Relaxed structures: W2Sn2S5Te3

Biaxial strain was applied to W2Sn2S5Te3 in the (0001) plane. Positive strain is tensile. Indices refer to the conventional cell of the ordered crystal (P3m1). The atoms and the rest of the lattice relaxed, so that the only stress is the imposed one.

W2Sn2S5Te3 (P3m1), unstable to distortion according to a learned potential, relaxed in rev-vdW-DF2 (VASP):
{"group": "P3m1", "cell": {"a": 3.381, "c": 27.557}, "sites": [["S", "1b", "1/3", "2/3", 0.3114], ["S", "1c", "2/3", "1/3", 0.0863], ["S", "1c", "2/3", "1/3", 0.2066], ["S", "1c", "2/3", "1/3", 0.5511], ["S", "1c", "2/3", "1/3", 0.6606], ["Sn", "1b", "1/3", "2/3", 0.1468], ["Sn", "1c", "2/3", "1/3", 0.8785], ["Te", "1b", "1/3", "2/3", 0.434], ["Te", "1b", "1/3", "2/3", 0.7808], ["Te", "1b", "1/3", "2/3", 0.9734], ["W", "1b", "1/3", "2/3", 0.6058], ["W", "1c", "2/3", "1/3", 0.3648]]}

W2Sn2S5Te3 (P3m1), -1% biaxial strain in the (0001) plane, relaxed in r2SCAN+D3(BJ) (VASP):
{"group": "P3m1", "cell": {"a": 3.339, "c": 27.865}, "sites": [["S", "1b", "1/3", "2/3", 0.3126], ["S", "1c", "2/3", "1/3", 0.0887], ["S", "1c", "2/3", "1/3", 0.2062], ["S", "1c", "2/3", "1/3", 0.5515], ["S", "1c", "2/3", "1/3", 0.6597], ["Sn", "1b", "1/3", "2/3", 0.1477], ["Sn", "1c", "2/3", "1/3", 0.877], ["Te", "1b", "1/3", "2/3", 0.4337], ["Te", "1b", "1/3", "2/3", 0.781], ["Te", "1b", "1/3", "2/3", 0.9709], ["W", "1b", "1/3", "2/3", 0.6056], ["W", "1c", "2/3", "1/3", 0.3655]]}

W2Sn2S5Te3 (P3m1), -1% biaxial strain in the (0001) plane, relaxed in rev-vdW-DF2 (VASP):
{"group": "P3m1", "cell": {"a": 3.347, "c": 27.691}, "sites": [["S", "1b", "1/3", "2/3", 0.3111], ["S", "1c", "2/3", "1/3", 0.086], ["S", "1c", "2/3", "1/3", 0.2064], ["S", "1c", "2/3", "1/3", 0.5507], ["S", "1c", "2/3", "1/3", 0.6605], ["Sn", "1b", "1/3", "2/3", 0.1467], ["Sn", "1c", "2/3", "1/3", 0.8788], ["Te", "1b", "1/3", "2/3", 0.4341], ["Te", "1b", "1/3", "2/3", 0.7801], ["Te", "1b", "1/3", "2/3", 0.9751], ["W", "1b", "1/3", "2/3", 0.6056], ["W", "1c", "2/3", "1/3", 0.3648]]}

W2Sn2S5Te3 (P3m1), -0.5% biaxial strain in the (0001) plane, relaxed in r2SCAN+D3(BJ) (VASP):
{"group": "P3m1", "cell": {"a": 3.356, "c": 27.784}, "sites": [["S", "1b", "1/3", "2/3", 0.3127], ["S", "1c", "2/3", "1/3", 0.0885], ["S", "1c", "2/3", "1/3", 0.2061], ["S", "1c", "2/3", "1/3", 0.5518], ["S", "1c", "2/3", "1/3", 0.6599], ["Sn", "1b", "1/3", "2/3", 0.1476], ["Sn", "1c", "2/3", "1/3", 0.877], ["Te", "1b", "1/3", "2/3", 0.4337], ["Te", "1b", "1/3", "2/3", 0.7815], ["Te", "1b", "1/3", "2/3", 0.9697], ["W", "1b", "1/3", "2/3", 0.6058], ["W", "1c", "2/3", "1/3", 0.3655]]}

W2Sn2S5Te3 (P3m1), -0.5% biaxial strain in the (0001) plane, relaxed in rev-vdW-DF2 (VASP):
{"group": "P3m1", "cell": {"a": 3.364, "c": 27.624}, "sites": [["S", "1b", "1/3", "2/3", 0.3112], ["S", "1c", "2/3", "1/3", 0.0862], ["S", "1c", "2/3", "1/3", 0.2065], ["S", "1c", "2/3", "1/3", 0.5509], ["S", "1c", "2/3", "1/3", 0.6606], ["Sn", "1b", "1/3", "2/3", 0.1468], ["Sn", "1c", "2/3", "1/3", 0.8787], ["Te", "1b", "1/3", "2/3", 0.4341], ["Te", "1b", "1/3", "2/3", 0.7804], ["Te", "1b", "1/3", "2/3", 0.9743], ["W", "1b", "1/3", "2/3", 0.6057], ["W", "1c", "2/3", "1/3", 0.3647]]}

W2Sn2S5Te3 (P3m1), +0.5% biaxial strain in the (0001) plane, relaxed in r2SCAN+D3(BJ) (VASP):
{"group": "P3m1", "cell": {"a": 3.389, "c": 27.666}, "sites": [["S", "1b", "1/3", "2/3", 0.3129], ["S", "1c", "2/3", "1/3", 0.0887], ["S", "1c", "2/3", "1/3", 0.2063], ["S", "1c", "2/3", "1/3", 0.5519], ["S", "1c", "2/3", "1/3", 0.6598], ["Sn", "1b", "1/3", "2/3", 0.1478], ["Sn", "1c", "2/3", "1/3", 0.8769], ["Te", "1b", "1/3", "2/3", 0.4335], ["Te", "1b", "1/3", "2/3", 0.7818], ["Te", "1b", "1/3", "2/3", 0.9689], ["W", "1b", "1/3", "2/3", 0.6058], ["W", "1c", "2/3", "1/3", 0.3655]]}

W2Sn2S5Te3 (P3m1), +0.5% biaxial strain in the (0001) plane, relaxed in rev-vdW-DF2 (VASP):
{"group": "P3m1", "cell": {"a": 3.398, "c": 27.486}, "sites": [["S", "1b", "1/3", "2/3", 0.3115], ["S", "1c", "2/3", "1/3", 0.0863], ["S", "1c", "2/3", "1/3", 0.2068], ["S", "1c", "2/3", "1/3", 0.5512], ["S", "1c", "2/3", "1/3", 0.6606], ["Sn", "1b", "1/3", "2/3", 0.1469], ["Sn", "1c", "2/3", "1/3", 0.8783], ["Te", "1b", "1/3", "2/3", 0.434], ["Te", "1b", "1/3", "2/3", 0.7811], ["Te", "1b", "1/3", "2/3", 0.9726], ["W", "1b", "1/3", "2/3", 0.6058], ["W", "1c", "2/3", "1/3", 0.3648]]}

W2Sn2S5Te3 (P3m1), +1% biaxial strain in the (0001) plane, relaxed in r2SCAN+D3(BJ) (VASP):
{"group": "P3m1", "cell": {"a": 3.406, "c": 27.592}, "sites": [["S", "1b", "1/3", "2/3", 0.3129], ["S", "1c", "2/3", "1/3", 0.0889], ["S", "1c", "2/3", "1/3", 0.2066], ["S", "1c", "2/3", "1/3", 0.5519], ["S", "1c", "2/3", "1/3", 0.6597], ["Sn", "1b", "1/3", "2/3", 0.148], ["Sn", "1c", "2/3", "1/3", 0.8769], ["Te", "1b", "1/3", "2/3", 0.4333], ["Te", "1b", "1/3", "2/3", 0.7819], ["Te", "1b", "1/3", "2/3", 0.9689], ["W", "1b", "1/3", "2/3", 0.6058], ["W", "1c", "2/3", "1/3", 0.3653]]}

W2Sn2S5Te3 (P3m1), +1% biaxial strain in the (0001) plane, relaxed in rev-vdW-DF2 (VASP):
{"group": "P3m1", "cell": {"a": 3.415, "c": 27.401}, "sites": [["S", "1b", "1/3", "2/3", 0.3115], ["S", "1c", "2/3", "1/3", 0.0866], ["S", "1c", "2/3", "1/3", 0.2072], ["S", "1c", "2/3", "1/3", 0.5512], ["S", "1c", "2/3", "1/3", 0.6606], ["Sn", "1b", "1/3", "2/3", 0.1472], ["Sn", "1c", "2/3", "1/3", 0.878], ["Te", "1b", "1/3", "2/3", 0.4338], ["Te", "1b", "1/3", "2/3", 0.7812], ["Te", "1b", "1/3", "2/3", 0.9722], ["W", "1b", "1/3", "2/3", 0.6058], ["W", "1c", "2/3", "1/3", 0.3647]]}

W2Sn2S5Te3 (P3m1), +1% biaxial strain in the (0001) plane, other dimensions held, relaxed in r2SCAN+D3(BJ) (VASP):
{"group": "P3m1", "cell": {"a": 3.406, "c": 27.722}, "sites": [["S", "1b", "1/3", "2/3", 0.3133], ["S", "1c", "2/3", "1/3", 0.0889], ["S", "1c", "2/3", "1/3", 0.2061], ["S", "1c", "2/3", "1/3", 0.5523], ["S", "1c", "2/3", "1/3", 0.6596], ["Sn", "1b", "1/3", "2/3", 0.1477], ["Sn", "1c", "2/3", "1/3", 0.8767], ["Te", "1b", "1/3", "2/3", 0.4332], ["Te", "1b", "1/3", "2/3", 0.7822], ["Te", "1b", "1/3", "2/3", 0.9685], ["W", "1b", "1/3", "2/3", 0.6059], ["W", "1c", "2/3", "1/3", 0.3655]]}

W2Sn2S5Te3 (P3m1), +1% biaxial strain in the (0001) plane, other dimensions held, relaxed in rev-vdW-DF2 (VASP):
{"group": "P3m1", "cell": {"a": 3.415, "c": 27.556}, "sites": [["S", "1b", "1/3", "2/3", 0.3119], ["S", "1c", "2/3", "1/3", 0.0868], ["S", "1c", "2/3", "1/3", 0.2067], ["S", "1c", "2/3", "1/3", 0.5515], ["S", "1c", "2/3", "1/3", 0.6603], ["Sn", "1b", "1/3", "2/3", 0.147], ["Sn", "1c", "2/3", "1/3", 0.8781], ["Te", "1b", "1/3", "2/3", 0.4337], ["Te", "1b", "1/3", "2/3", 0.7816], ["Te", "1b", "1/3", "2/3", 0.9718], ["W", "1b", "1/3", "2/3", 0.6058], ["W", "1c", "2/3", "1/3", 0.3648]]}
